Relaxed structures: NbWTe4

Sheets with different numbers of (001) layers were taken from layered NbWTe4, stacked as in the bulk. Indices refer to the conventional cell of the ordered crystal (Pmn21). Each sheet stands free in vacuum, and its atoms and in-plane lattice relaxed.

A sheet of NbWTe4 (Pmn21), 1 layer, relaxed in PBE+D3(BJ) (GPAW):
6
Lattice="6.4834 0 0 0 3.3085 0 0 0 17.1904" pbc="T T F"
Te 1.255 0 6.465
Te 4.584 1.654 7.004
W 0.555 1.654 8.512
Nb 2.918 0 8.667
Te 5.435 0 10.119
Te 2.113 1.654 10.751

A sheet of NbWTe4 (Pmn21), 2 layers, relaxed in PBE+D3(BJ) (GPAW):
12
Lattice="6.467 0 0 0 3.3966 0 0 0 23.7744" pbc="T T F"
Te 1.382 0 6.427
Te 4.724 1.698 6.985
W 0.724 1.698 8.45
Nb 3.077 0 8.62
Te 5.601 0 9.972
Te 2.31 1.698 10.658
Te 5.101 1.698 13.122
Te 1.736 0 13.769
W 5.744 0 15.141
Nb 3.401 1.698 15.303
Te 0.858 1.698 16.73
Te 4.144 0 17.362
